Relaxed structures: NbW3Se6Te2

One point defect at a time was put into NbW3Se6Te2: Nb-on-Te antisite (site 1 of 2); W-on-Te antisite (site 2 of 2). The perfect cell has 36 atoms. Its lattice was held, and the atoms relaxed.

A neutral Nb-on-Te antisite (site 1 of 2) in NbW3Se6Te2 (P3m1), 36-atom cell, relaxed in r2SCAN+rVV10:
{"group": "P31m", "cell": {"a": 5.888, "c": 26.567}, "sites": [["Nb", "1a", 0, 0, 0.4454], ["Nb", "3c", 0, 0.6667, 0.8705], ["Se", "1a", 0, 0, 0.3057], ["Se", "1a", 0, 0, 0.807], ["Se", "1a", 0, 0, 0.9338], ["Se", "2b", "1/3", "2/3", 0.3146], ["Se", "2b", "1/3", "2/3", 0.807], ["Se", "2b", "1/3", "2/3", 0.9338], ["Se", "3c", 0, 0.6654, 0.6886], ["Se", "3c", 0, 0.6662, 0.1901], ["Se", "3c", 0, 0.6698, 0.5656], ["Te", "2b", "1/3", "2/3", 0.4437], ["Te", "3c", 0, 0.6668, 0.0589], ["W", "1a", 0, 0, 0.1293], ["W", "1a", 0, 0, 0.6276], ["W", "2b", "1/3", "2/3", 0.1293], ["W", "2b", "1/3", "2/3", 0.6266], ["W", "3c", 0, 0.6982, 0.3733]]}

A neutral Nb-on-Te antisite (site 1 of 2) in NbW3Se6Te2 (P3m1), 36-atom cell, relaxed in rVV10:
{"group": "P31m", "cell": {"a": 5.977, "c": 26.66}, "sites": [["Nb", "1a", 0, 0, 0.4451], ["Nb", "3c", 0, 0.6667, 0.871], ["Se", "1a", 0, 0, 0.3038], ["Se", "1a", 0, 0, 0.8066], ["Se", "1a", 0, 0, 0.935], ["Se", "2b", "1/3", "2/3", 0.3129], ["Se", "2b", "1/3", "2/3", 0.8066], ["Se", "2b", "1/3", "2/3", 0.9351], ["Se", "3c", 0, 0.6654, 0.69], ["Se", "3c", 0, 0.6662, 0.191], ["Se", "3c", 0, 0.6698, 0.5651], ["Te", "2b", "1/3", "2/3", 0.444], ["Te", "3c", 0, 0.6667, 0.0577], ["W", "1a", 0, 0, 0.1293], ["W", "1a", 0, 0, 0.628], ["W", "2b", "1/3", "2/3", 0.1292], ["W", "2b", "1/3", "2/3", 0.6271], ["W", "3c", 0, 0.6983, 0.3726]]}

A neutral W-on-Te antisite (site 2 of 2) in NbW3Se6Te2 (P3m1), 36-atom cell, relaxed in r2SCAN+rVV10:
{"group": "P31m", "cell": {"a": 5.888, "c": 26.567}, "sites": [["Nb", "1a", 0, 0, 0.8769], ["Nb", "2b", "1/3", "2/3", 0.8787], ["Se", "1a", 0, 0, 0.1891], ["Se", "1a", 0, 0, 0.5703], ["Se", "1a", 0, 0, 0.6933], ["Se", "2b", "1/3", "2/3", 0.1795], ["Se", "2b", "1/3", "2/3", 0.5703], ["Se", "2b", "1/3", "2/3", 0.6932], ["Se", "3c", 0, 0.3279, 0.9419], ["Se", "3c", 0, 0.3339, 0.3076], ["Se", "3c", 0, 0.3356, 0.8151], ["Te", "2b", "1/3", "2/3", 0.0514], ["Te", "3c", 0, 0.3331, 0.4389], ["W", "1a", 0, 0, 0.052], ["W", "1a", 0, 0, 0.3685], ["W", "2b", "1/3", "2/3", 0.3686], ["W", "3c", 0, 0.2989, 0.1202], ["W", "3c", 0, 0.3333, 0.6318]]}

A neutral W-on-Te antisite (site 2 of 2) in NbW3Se6Te2 (P3m1), 36-atom cell, relaxed in rVV10:
{"group": "P31m", "cell": {"a": 5.977, "c": 26.66}, "sites": [["Nb", "1a", 0, 0, 0.8754], ["Nb", "2b", "1/3", "2/3", 0.8771], ["Se", "1a", 0, 0, 0.1922], ["Se", "1a", 0, 0, 0.5685], ["Se", "1a", 0, 0, 0.6933], ["Se", "2b", "1/3", "2/3", 0.1825], ["Se", "2b", "1/3", "2/3", 0.5685], ["Se", "2b", "1/3", "2/3", 0.6933], ["Se", "3c", 0, 0.3282, 0.9412], ["Se", "3c", 0, 0.334, 0.3071], ["Se", "3c", 0, 0.3355, 0.8127], ["Te", "2b", "1/3", "2/3", 0.052], ["Te", "3c", 0, 0.3331, 0.4404], ["W", "1a", 0, 0, 0.0535], ["W", "1a", 0, 0, 0.3689], ["W", "2b", "1/3", "2/3", 0.369], ["W", "3c", 0, 0.2992, 0.1221], ["W", "3c", 0, 0.3333, 0.6309]]}
